Computed properties of Au4Ga4TeSe7 (Pm)

Au4Ga4TeSe7 was modelled from AuInTe2 (I-42m) by replacing 87.5% of the Te by Se in an ordered pattern, then replacing In by Ga.

How was it computed?
Structure relaxed by PBEsol in the program VASP. Also run on that structure: the hybrid HSE06 (VASP). Relaxed separately: the machine-learned potential SevenNet-l3i5.

Computing times, on virtual CPUs of a shared Intel Xeon server
Method | k-points | One run
PBEsol (VASP) | 4×3×3 | 7.3 min on 1 CPU
r2SCAN (VASP) | 4×3×3 | 6.5 min on 2 CPUs
mTASK (VASP) | 4×3×3 | 31 min on 2 CPUs
revPBE0 (VASP) | 2×2×2 | 3.4 min on 16 CPUs
HSE06 (VASP) | 2×2×2 | 4.4 min on 16 CPUs
SevenNet-l3i5 | n/a | under 1 s on 1 CPU
One run is the wall time to compute the 16-atom cell from scratch, at fixed geometry with those k-points, plus any analysis of its bands, orbitals and charges, which differs between methods.

Spin-orbit coupling is left out of the properties listed below, though the crystal holds Te.

Where are the atoms?
The crystal is monoclinic (Pm). Its primitive cell in extended XYZ format, in Å:
16
Lattice="-2.745 -2.745 -6.5792 2.8913 2.8913 -6.7056 5.642 -5.642 0" pbc="T T T"
Ga 2.939 -5.559 -9.846
Ga -0.001 -2.769 -3.325
Ga 2.873 -5.643 -3.325
Ga 0.083 -2.703 -9.846
Se 3.99 -3.957 -1.835
Se 1.286 -0.995 -8.47
Se -1.122 -1.122 -4.799
Se 4.55 -1.092 -4.666
Se 1.685 -1.652 -1.835
Se 4.647 -4.356 -8.47
Se 1.168 1.168 -4.755
Te 1.144 -4.498 -5.024
Au 2.92 -2.722 -5.328
Au 0.082 0.082 -11.856
Au 0.004 0.004 -1.385
Au 2.99 -2.652 -8.104

What does the calculation predict?
Property | Method and value
Band gap (eV) | PBEsol gives 0.87, HSE06 gives 1.72
Formation energy (eV/atom) | PBEsol gives −0.281, SevenNet-l3i5 gives −0.357
Volume per atom (Å³) | PBEsol gives 26.40, SevenNet-l3i5 gives 28.73
Bulk modulus (GPa) | SevenNet-l3i5 gives 19

In PBEsol the gap is indirect; the valence edge is mainly Se p, Te p and Au d. revPBE0 typically makes a semiconductor's gap 0.6 eV too wide. The hybrid revPBE0 in the program VASP disagrees on the band gap, giving 2.46 eV.

What is known of its stability?
At 0 K, SevenNet-l3i5 finds no imaginary vibration at the zone centre.